Computed properties of MgZrZnSn (Pmmm)

The starting structure is a calculated one from the Alexandria database (agm005214456).

We optimised the atoms and lattice with plane-wave r2SCAN, keeping the symmetry. For comparison we relaxed it with PBEsol.

Computing times, on virtual CPUs of a shared Intel Xeon server
Method | k-points | One run
r2SCAN | 9×9×8 | 80 s on 1 CPU
PBEsol | 9×9×8 | 47 s on 1 CPU
r2SCAN+D3(BJ)-ATM | 9×9×8 | 44 s on 1 CPU
HSE06 | 7×7×7 | 81 s on 2 CPUs
HSEsol | 7×7×7 | 83 s on 2 CPUs
One run is the wall time to compute the 4-atom cell from scratch, at fixed geometry with those k-points, plus any analysis of its bands, orbitals and charges, which differs between methods.

The plasma energy is the unscreened one, from the bands' slopes on the Fermi surface, which was sampled on a fine grid of its own, and not on the k-mesh. It is not the plasmon's energy, which is shifted by transitions between bands. Among metals that have been measured, Drude fits to optical data mostly come within 10% of such values for simple and noble metals. They are up to about 40% lower for transition metals and their compounds, and lower still for strongly correlated ones. The mean over directions is a root mean square. The resistivity is only the part that phonons cause in a perfect, ordered crystal, by the Boltzmann equation with harmonic phonons and no thermal expansion. In tests, half of 74 compounds measured 1.1 to 2 times r2SCAN's value, or 1.2 to 2.1 times PBEsol's, in part from their defects. A quarter measured more, carbides often several times as much, and a few about a third less than was computed. The mean over directions is the inverse of the mean conductivity, and is near a polycrystal's value.

The crystal is orthorhombic (Pmmm). Its primitive cell in POSCAR format:
MgZrZnSn
1.0
4.1817 0 0
0 4.2805 0
0 0 4.3719
Mg Zn Zr Sn
1 1 1 1
Direct
0 0 0
0.5 0.5 0
0 0.5 0.5
0.5 0 0.5

Formation energy (eV/atom): r2SCAN gives −0.340, PBEsol gives −0.354
Volume per atom (Å³): r2SCAN gives 19.56, PBEsol gives 19.12
Resistivity from phonons at 300 K (mean over directions), in μΩ cm: r2SCAN gives 11.3, PBEsol gives 11.0
Drude plasma energy (mean over directions), in eV: r2SCAN gives 4.92, PBEsol gives 4.95

It has no band gap in r2SCAN, and the states at the Fermi level are mainly Zr d. It has none in HSE06 or HSEsol either.

At 0 K, r2SCAN finds no imaginary vibration in a supercell of 108 atoms.